Relaxed structures: Pb3S2Se

In Pb3S2Se, one Pb atom in 12 (next to 5 S and 1 Se) was replaced by Al, Sn or Sb. All runs used one cell of 24 atoms, in which the atoms and the lattice relaxed.

Pb3S2Se (P4/mmm), relaxed in HISS:
{"group": "P4/mmm", "cell": {"a": 4.266, "c": 18.029}, "sites": [["Pb", "1b", 0, 0, 0.5], ["Pb", "1c", 0.5, 0.5, 0], ["Pb", "2g", 0, 0, 0.1628], ["Pb", "2h", 0.5, 0.5, 0.3327], ["S", "1a", 0, 0, 0], ["S", "1d", 0.5, 0.5, 0.5], ["S", "2h", 0.5, 0.5, 0.1649], ["Se", "2g", 0, 0, 0.3318]]}

Al substituting for Pb (next to 5 S and 1 Se) in Pb3S2Se (P4/mmm), 1 in 12, relaxed in r2SCAN (doubtful: the cells may differ in a second way, such as a distortion that only some of them made, so their differences needn't come from the stated change):
24
Lattice="-4.2903 4.3299 0.1364 4.2903 4.3299 0.1364 0 -4.9044 -17.9327" pbc="T T T"
Pb 0.026 -0.587 -17.746
Pb 4.259 -0.587 -17.746
S 2.142 -2.413 -17.123
S -0.301 -0.321 -14.861
Al -2.148 0.984 -14.893
Pb 2.142 1.665 -14.819
S 0.295 4.009 -14.724
Se -2.148 1.895 -12.609
Pb -0.043 -0.26 -11.927
Se 2.142 1.89 -11.784
Pb 0.038 4.07 -11.791
S -0.058 -0.101 -8.906
Pb -2.148 1.86 -8.869
Pb 2.142 1.9 -8.833
S 0.053 4.229 -8.769
Se -2.148 1.974 -6.006
Pb -0.021 -0.224 -5.921
Pb 0.015 4.106 -5.785
Se 2.142 1.906 -5.673
S -0.093 -0.334 -2.924
Pb -2.148 2.022 -2.809
Pb 2.142 2.033 -2.814
S 0.088 3.996 -2.787
S 2.142 6.412 0.197

Al substituting for Pb (next to 5 S and 1 Se) in Pb3S2Se (P4/mmm), 1 in 12, relaxed in PBEsol:
24
Lattice="-4.2415 4.2466 0.0832 4.2415 4.2466 0.0832 0 -4.5975 -17.6762" pbc="T T T"
Pb -0.008 -0.366 -17.556
Pb 0.002 3.881 -17.473
S 2.118 -2.3 -16.974
S -0.274 -0.211 -14.68
Al -2.124 1.102 -14.749
Pb 2.118 1.738 -14.668
S 0.268 4.036 -14.597
Se -2.124 2.025 -12.459
Pb -0.053 -0.138 -11.764
Se 2.118 1.948 -11.679
Pb 0.047 4.109 -11.681
S -0.017 -0.086 -8.806
Pb -2.124 2.002 -8.801
Pb 2.118 1.998 -8.735
S 0.012 4.161 -8.723
Se -2.124 2.026 -5.95
Pb -0.014 -0.112 -5.853
Pb 0.008 4.134 -5.77
Se 2.118 1.998 -5.65
S -0.041 -0.127 -2.892
Pb -2.124 2.037 -2.829
Pb 2.118 2.024 -2.804
S 0.036 4.119 -2.808
S 2.118 6.363 0.118

Sn substituting for Pb (next to 5 S and 1 Se) in Pb3S2Se (P4/mmm), 1 in 12, relaxed in r2SCAN (doubtful: the cells may differ in a second way, such as a distortion that only some of them made, so their differences needn't come from the stated change):
24
Lattice="-4.2875 4.3031 0.0281 4.2875 4.3031 0.0281 0 -4.4217 -18.1458" pbc="T T T"
S -2.158 -2.196 -18.081
S -2.158 1.832 -18.061
Sn -2.158 1.888 -15.197
Pb 2.129 2.043 -15.151
S -0.234 0.106 -15.05
S 0.206 4.409 -15.022
Pb -0.039 -0.043 -12.143
Se -2.158 2.133 -12.061
Se 2.129 2.113 -12.063
Pb 0.01 4.26 -12.114
Pb -2.158 2.019 -9.073
S -0.025 0.033 -8.992
Pb 2.129 2.019 -9.037
S -0.003 4.336 -8.963
Pb -0.015 -0.046 -6.09
Pb -0.013 4.257 -6.062
Se 2.129 2.124 -5.967
Se -2.158 2.138 -5.944
S 0.002 0.038 -2.902
Pb -2.158 2.03 -2.941
Pb 2.129 2.004 -2.921
S -0.03 4.341 -2.874
Pb -0.071 4.249 -0.004
Pb 0.042 8.552 0.024

Sn substituting for Pb (next to 5 S and 1 Se) in Pb3S2Se (P4/mmm), 1 in 12, relaxed in PBEsol:
24
Lattice="-4.232 4.2307 0.0044 4.232 4.2307 0.0044 0 -4.2493 -17.8442" pbc="T T T"
S -2.13 -2.107 -17.823
Pb -0.014 -0.062 -17.827
S -2.13 2.08 -17.776
Pb -0.014 4.168 -17.823
S -0.167 0.11 -14.876
Sn -2.13 1.945 -14.933
Pb 2.102 2.083 -14.918
S 0.139 4.341 -14.871
Pb -0.02 -0.002 -11.887
Se -2.13 2.138 -11.947
Se 2.102 2.13 -11.902
Pb -0.008 4.228 -11.882
S -0.024 0.031 -8.908
Pb -2.13 2.074 -8.935
Pb 2.102 2.085 -8.896
S -0.004 4.262 -8.904
Pb -0.015 -0.004 -5.926
Se -2.13 2.132 -5.909
Se 2.102 2.129 -5.884
Pb -0.013 4.226 -5.921
S 0.001 0.02 -2.925
Pb -2.13 2.083 -2.899
Pb 2.102 2.054 -2.867
S -0.029 4.251 -2.921

Sn substituting for Pb (next to 5 S and 1 Se) in Pb3S2Se (P4/mmm), 1 in 12, relaxed in HISS (doubtful: the cells may differ in a second way, such as a distortion that only some of them made, so their differences needn't come from the stated change):
24
Lattice="-4.2973 4.2864 0.0224 4.2973 4.2864 0.0224 0 -4.3808 -18.0999" pbc="T T T"
S -2.163 -2.117 -18.029
S -2.163 1.791 -17.998
Sn -2.163 1.865 -15.171
Pb 2.134 2.145 -15.12
S -0.287 0.09 -15.002
S 0.258 4.376 -14.98
Pb -0.051 -0.03 -12.133
Pb 0.023 4.257 -12.111
Se -2.163 2.088 -11.997
Se 2.134 2.093 -12.041
Pb -2.163 2.012 -9.056
S -0.005 0.065 -8.952
Pb 2.134 1.984 -9.022
S -0.023 4.352 -8.929
Pb -0.015 -0.025 -6.096
Pb -0.013 4.261 -6.074
Se 2.134 2.114 -5.964
Se -2.163 2.148 -5.92
S 0.167 -0.018 -2.893
Pb 2.134 1.978 -2.94
Pb -2.163 2.223 -2.949
S -0.196 4.269 -2.871
Pb -4.209 4.251 -0.029
Pb -0.117 4.251 -0.029

Sb substituting for Pb (next to 5 S and 1 Se) in Pb3S2Se (P4/mmm), 1 in 12, relaxed in r2SCAN:
24
Lattice="-4.2839 4.3084 0.0141 4.2839 4.3084 0.0141 0 -4.3681 -17.9867" pbc="T T T"
Pb 0.011 -0.084 -17.927
Pb -0.028 4.224 -17.912
S -2.151 1.879 -17.818
Sb -2.151 2.076 -15.139
S -0.308 0.187 -15.03
Pb 2.133 2.266 -15.045
S 0.29 4.496 -15.016
Se -2.151 2.129 -12.096
Pb -0.016 -0.01 -11.994
Se 2.133 2.126 -11.968
Pb -0.002 4.298 -11.98
S -0.056 -0.001 -9.013
Pb -2.151 2.031 -9.022
Pb 2.133 2.1 -8.991
S 0.039 4.307 -8.999
Pb -0.01 -0.044 -5.966
Se -2.151 2.126 -5.991
Pb -0.008 4.264 -5.952
Se 2.133 2.127 -5.888
S 0.061 -0.022 -2.975
S -0.078 4.287 -2.961
Pb 2.133 1.983 -2.93
Pb -2.151 2.117 -2.912
S 2.133 6.37 0.011

Sb substituting for Pb (next to 5 S and 1 Se) in Pb3S2Se (P4/mmm), 1 in 12, relaxed in PBEsol:
24
Lattice="-4.2228 4.2444 0.0145 4.2228 4.2444 0.0145 0 -4.3058 -17.7775" pbc="T T T"
Pb 0.001 -0.1 -17.756
Pb -0.019 4.145 -17.742
S -2.12 1.932 -17.634
Sb -2.12 2.037 -14.913
Pb 2.103 2.16 -14.871
S -0.221 0.173 -14.833
S 0.204 4.418 -14.819
Se -2.12 2.115 -11.977
Pb -0.018 -0.009 -11.843
Se 2.103 2.101 -11.845
Pb 0 4.235 -11.829
S -0.01 -0.031 -8.893
Pb -2.12 2.066 -8.909
Pb 2.103 2.077 -8.871
S -0.007 4.214 -8.878
Pb -0.01 -0.052 -5.909
Se -2.12 2.074 -5.934
Pb -0.008 4.192 -5.895
Se 2.103 2.073 -5.827
S -0.009 -0.06 -2.93
Pb 2.103 2.041 -2.877
Pb -2.12 2.071 -2.89
S -0.008 4.184 -2.916
S 2.103 6.321 0.01
